Relaxed structures: CoFe

In CoFe, every Fe atom was replaced by Al, Ti or Pt. Each began in the structure of CoFe, and the atoms and the lattice relaxed within its symmetry.

CoPt (Pm-3m), held on the lattice of CoFe, spin-polarized, relaxed in PBEsol:
{"group": "Pm-3m", "cell": {"a": 2.801}, "sites": [["Co", "1b", 0.5, 0.5, 0.5], ["Pt", "1a", 0, 0, 0]]}
